Relaxed structures: TaWMo2P4

In TaWMo2P4, one P atom in 16 (next to 3 Mo and 3 Ta) was replaced by C or Sb. All runs used one cell of 32 atoms, in which the atoms and the lattice relaxed.

TaWMo2P4 (P3m1), relaxed in r2SCAN+SOC:
{"group": "P3m1", "cell": {"a": 3.254, "c": 12.873}, "sites": [["Mo", "1a", 0, 0, 0.0041], ["Mo", "1a", 0, 0, 0.2498], ["P", "1b", "1/3", "2/3", 0.1267], ["P", "1b", "1/3", "2/3", 0.3731], ["P", "1b", "1/3", "2/3", 0.6196], ["P", "1b", "1/3", "2/3", 0.8803], ["Ta", "1a", 0, 0, 0.7504], ["W", "1a", 0, 0, 0.4961]]}

TaWMo2P4 (P3m1), relaxed in HSE06:
{"group": "P3m1", "cell": {"a": 3.227, "c": 12.857}, "sites": [["Mo", "1a", 0, 0, 0.7505], ["Mo", "1a", 0, 0, 0.9955], ["P", "1b", "1/3", "2/3", 0.1187], ["P", "1b", "1/3", "2/3", 0.3808], ["P", "1b", "1/3", "2/3", 0.6276], ["P", "1b", "1/3", "2/3", 0.8733], ["Ta", "1a", 0, 0, 0.2492], ["W", "1a", 0, 0, 0.5044]]}

C substituting for P (next to 3 Mo and 3 Ta) in TaWMo2P4 (P3m1), 1 in 16, relaxed in r2SCAN:
{"group": "P3m1", "cell": {"a": 6.478, "c": 12.776}, "sites": [["C", "1a", 0, 0, 0.1211], ["Mo", "1b", "1/3", "2/3", 0.7519], ["Mo", "1b", "1/3", "2/3", 0.9969], ["Mo", "3d", 0.3156, 0.1578, 0.0011], ["Mo", "3d", 0.3353, 0.1676, 0.7514], ["P", "1a", 0, 0, 0.3804], ["P", "1a", 0, 0, 0.627], ["P", "1a", 0, 0, 0.8726], ["P", "3d", 0.0016, 0.5008, 0.6269], ["P", "3d", 0.0017, 0.5009, 0.1189], ["P", "3d", 0.5017, 0.0035, 0.3769], ["P", "3d", 0.5018, 0.0036, 0.8779], ["Ta", "1b", "1/3", "2/3", 0.2489], ["Ta", "3d", 0.3182, 0.1591, 0.2437], ["W", "1b", "1/3", "2/3", 0.502], ["W", "3d", 0.3349, 0.1674, 0.5029]]}

C substituting for P (next to 3 Mo and 3 Ta) in TaWMo2P4 (P3m1), 1 in 16, relaxed in PBEsol:
{"group": "P3m1", "cell": {"a": 6.422, "c": 12.76}, "sites": [["C", "1a", 0, 0, 0.1202], ["Mo", "1b", "1/3", "2/3", 0.7524], ["Mo", "1b", "1/3", "2/3", 0.9968], ["Mo", "3d", 0.3148, 0.1574, 0.0012], ["Mo", "3d", 0.3354, 0.1677, 0.7516], ["P", "1a", 0, 0, 0.3801], ["P", "1a", 0, 0, 0.6276], ["P", "1a", 0, 0, 0.8722], ["P", "3d", 0.0017, 0.5008, 0.1185], ["P", "3d", 0.0019, 0.501, 0.6275], ["P", "3d", 0.5019, 0.0038, 0.3765], ["P", "3d", 0.502, 0.004, 0.878], ["Ta", "1b", "1/3", "2/3", 0.2488], ["Ta", "3d", 0.3188, 0.1594, 0.2435], ["W", "1b", "1/3", "2/3", 0.502], ["W", "3d", 0.3349, 0.1675, 0.5031]]}

C substituting for P (next to 3 Mo and 3 Ta) in TaWMo2P4 (P3m1), 1 in 16, relaxed in r2SCAN+SOC:
{"group": "P3m1", "cell": {"a": 6.478, "c": 12.773}, "sites": [["C", "1a", 0, 0, 0.1211], ["Mo", "1b", "1/3", "2/3", 0.7519], ["Mo", "1b", "1/3", "2/3", 0.997], ["Mo", "3d", 0.3156, 0.1578, 0.0011], ["Mo", "3d", 0.3353, 0.1676, 0.7514], ["P", "1a", 0, 0, 0.3803], ["P", "1a", 0, 0, 0.627], ["P", "1a", 0, 0, 0.8726], ["P", "3d", 0.0016, 0.5008, 0.6269], ["P", "3d", 0.0017, 0.5009, 0.119], ["P", "3d", 0.5017, 0.0034, 0.3768], ["P", "3d", 0.5018, 0.0036, 0.8779], ["Ta", "1b", "1/3", "2/3", 0.2489], ["Ta", "3d", 0.3182, 0.1591, 0.2438], ["W", "1b", "1/3", "2/3", 0.502], ["W", "3d", 0.3348, 0.1674, 0.5029]]}

C substituting for P (next to 3 Mo and 3 Ta) in TaWMo2P4 (P3m1), 1 in 16, relaxed in HSE06:
{"group": "P3m1", "cell": {"a": 6.427, "c": 12.755}, "sites": [["C", "1a", 0, 0, 0.1197], ["Mo", "1b", "1/3", "2/3", 0.7522], ["Mo", "1b", "1/3", "2/3", 0.9966], ["Mo", "3d", 0.3157, 0.1578, 0.0008], ["Mo", "3d", 0.3355, 0.1677, 0.7517], ["P", "1a", 0, 0, 0.3806], ["P", "1a", 0, 0, 0.6279], ["P", "1a", 0, 0, 0.8725], ["P", "3d", 0.0018, 0.5009, 0.6276], ["P", "3d", 0.002, 0.501, 0.1178], ["P", "3d", 0.5018, 0.0035, 0.8779], ["P", "3d", 0.5018, 0.0036, 0.3772], ["Ta", "1b", "1/3", "2/3", 0.2486], ["Ta", "3d", 0.319, 0.1595, 0.2433], ["W", "1b", "1/3", "2/3", 0.5024], ["W", "3d", 0.3347, 0.1674, 0.5034]]}

Sb substituting for P (next to 3 Mo and 3 Ta) in TaWMo2P4 (P3m1), 1 in 16, relaxed in r2SCAN:
{"group": "P3m1", "cell": {"a": 6.548, "c": 12.989}, "sites": [["Mo", "1b", "1/3", "2/3", 0.7484], ["Mo", "1b", "1/3", "2/3", 0.9945], ["Mo", "3d", 0.3314, 0.1657, 0.7486], ["Mo", "3d", 0.3566, 0.1783, 0.9898], ["P", "1a", 0, 0, 0.3811], ["P", "1a", 0, 0, 0.6268], ["P", "1a", 0, 0, 0.8746], ["P", "3d", 0.0033, 0.5016, 0.3843], ["P", "3d", 0.0038, 0.5019, 0.8686], ["P", "3d", 0.5007, 0.0014, 0.6267], ["P", "3d", 0.5008, 0.0017, 0.1209], ["Sb", "1a", 0, 0, 0.1161], ["Ta", "1b", "1/3", "2/3", 0.2508], ["Ta", "3d", 0.3486, 0.1743, 0.2564], ["W", "1b", "1/3", "2/3", 0.5063], ["W", "3d", 0.3319, 0.166, 0.5051]]}

Sb substituting for P (next to 3 Mo and 3 Ta) in TaWMo2P4 (P3m1), 1 in 16, relaxed in PBEsol:
{"group": "P3m1", "cell": {"a": 6.489, "c": 12.976}, "sites": [["Mo", "1b", "1/3", "2/3", 0.7483], ["Mo", "1b", "1/3", "2/3", 0.9945], ["Mo", "3d", 0.3314, 0.1657, 0.7489], ["Mo", "3d", 0.3562, 0.1781, 0.9894], ["P", "1a", 0, 0, 0.3807], ["P", "1a", 0, 0, 0.6274], ["P", "1a", 0, 0, 0.8748], ["P", "3d", 0.0037, 0.5018, 0.3841], ["P", "3d", 0.0041, 0.5021, 0.8685], ["P", "3d", 0.5009, 0.0018, 0.6273], ["P", "3d", 0.5011, 0.0022, 0.1203], ["Sb", "1a", 0, 0, 0.1161], ["Ta", "1b", "1/3", "2/3", 0.2506], ["Ta", "3d", 0.3481, 0.174, 0.2565], ["W", "1b", "1/3", "2/3", 0.5066], ["W", "3d", 0.332, 0.166, 0.5053]]}

Sb substituting for P (next to 3 Mo and 3 Ta) in TaWMo2P4 (P3m1), 1 in 16, relaxed in r2SCAN+SOC:
{"group": "P3m1", "cell": {"a": 6.548, "c": 12.987}, "sites": [["Mo", "1b", "1/3", "2/3", 0.7484], ["Mo", "1b", "1/3", "2/3", 0.9946], ["Mo", "3d", 0.3314, 0.1657, 0.7486], ["Mo", "3d", 0.3564, 0.1782, 0.9898], ["P", "1a", 0, 0, 0.381], ["P", "1a", 0, 0, 0.6268], ["P", "1a", 0, 0, 0.8746], ["P", "3d", 0.0032, 0.5016, 0.3843], ["P", "3d", 0.0037, 0.5019, 0.8686], ["P", "3d", 0.5007, 0.0014, 0.6267], ["P", "3d", 0.5008, 0.0017, 0.1209], ["Sb", "1a", 0, 0, 0.1162], ["Ta", "1b", "1/3", "2/3", 0.2509], ["Ta", "3d", 0.3486, 0.1743, 0.2565], ["W", "1b", "1/3", "2/3", 0.5062], ["W", "3d", 0.332, 0.166, 0.505]]}

Sb substituting for P (next to 3 Mo and 3 Ta) in TaWMo2P4 (P3m1), 1 in 16, relaxed in HSE06:
{"group": "P3m1", "cell": {"a": 6.493, "c": 12.974}, "sites": [["Mo", "1b", "1/3", "2/3", 0.7487], ["Mo", "1b", "1/3", "2/3", 0.9942], ["Mo", "3d", 0.3312, 0.1656, 0.7489], ["Mo", "3d", 0.3564, 0.1782, 0.9895], ["P", "1a", 0, 0, 0.3813], ["P", "1a", 0, 0, 0.6276], ["P", "1a", 0, 0, 0.8748], ["P", "3d", 0.0032, 0.5016, 0.3846], ["P", "3d", 0.0037, 0.5019, 0.8686], ["P", "3d", 0.5008, 0.0015, 0.6274], ["P", "3d", 0.5009, 0.0018, 0.12], ["Sb", "1a", 0, 0, 0.1151], ["Ta", "1b", "1/3", "2/3", 0.2505], ["Ta", "3d", 0.3479, 0.1739, 0.256], ["W", "1b", "1/3", "2/3", 0.5067], ["W", "3d", 0.3317, 0.1658, 0.5054]]}
